Relaxed structures: PdAu8

In PdAu8, every Au atom was replaced by Li or Zn. Each began in the structure of PdAu8, and the atoms and the lattice relaxed within its symmetry.

PdAu8 (I4/mmm), relaxed in PBEsol (VASP):
{"group": "I4/mmm", "cell": {"a": 8.592, "c": 4.065}, "sites": [["Au", "8h", 0.165, 0.165, 0.5], ["Au", "8i", 0, 0.3317, 0], ["Pd", "2a", 0, 0, 0]]}

PdAu8 (I4/mmm), relaxed in SG4 (VASP):
{"group": "I4/mmm", "cell": {"a": 8.583, "c": 4.059}, "sites": [["Au", "8h", 0.165, 0.165, 0.5], ["Au", "8i", 0, 0.3317, 0], ["Pd", "2a", 0, 0, 0]]}

PdLi8 (I4/mmm), relaxed in PBEsol (VASP):
{"group": "I4/mmm", "cell": {"a": 8.744, "c": 4.02}, "sites": [["Li", "8h", 0.1523, 0.1523, 0.5], ["Li", "8i", 0, 0.3169, 0], ["Pd", "2a", 0, 0, 0]]}

PdLi8 (I4/mmm), relaxed in SG4 (VASP):
{"group": "I4/mmm", "cell": {"a": 8.792, "c": 4.026}, "sites": [["Li", "8h", 0.1522, 0.1522, 0.5], ["Li", "8i", 0, 0.3167, 0], ["Pd", "2a", 0, 0, 0]]}

PdZn8 (I4/mmm), relaxed in PBEsol (VASP):
{"group": "I4/mmm", "cell": {"a": 8.127, "c": 3.755}, "sites": [["Pd", "2a", 0, 0, 0], ["Zn", "8h", 0.1674, 0.1674, 0.5], ["Zn", "8i", 0, 0.335, 0]]}

PdZn8 (I4/mmm), relaxed in SG4 (VASP):
{"group": "I4/mmm", "cell": {"a": 8.128, "c": 3.756}, "sites": [["Pd", "2a", 0, 0, 0], ["Zn", "8h", 0.1673, 0.1673, 0.5], ["Zn", "8i", 0, 0.3349, 0]]}

PdZn8 (I4/mmm), held on the lattice of PdAu8, relaxed in r2SCAN (VASP):
{"group": "I4/mmm", "cell": {"a": 8.684, "c": 4.114}, "sites": [["Pd", "2a", 0, 0, 0], ["Zn", "8h", 0.1623, 0.1623, 0.5], ["Zn", "8i", 0, 0.3282, 0]]}

PdZn8 (I4/mmm), held on the lattice of PdAu8, relaxed in PBEsol (VASP):
{"group": "I4/mmm", "cell": {"a": 8.592, "c": 4.064}, "sites": [["Pd", "2a", 0, 0, 0], ["Zn", "8h", 0.1624, 0.1624, 0.5], ["Zn", "8i", 0, 0.3298, 0]]}

PdZn8 (I4/mmm), held on the lattice of PdAu8, relaxed in SG4 (VASP):
{"group": "I4/mmm", "cell": {"a": 8.582, "c": 4.06}, "sites": [["Pd", "2a", 0, 0, 0], ["Zn", "8h", 0.1627, 0.1627, 0.5], ["Zn", "8i", 0, 0.3304, 0]]}
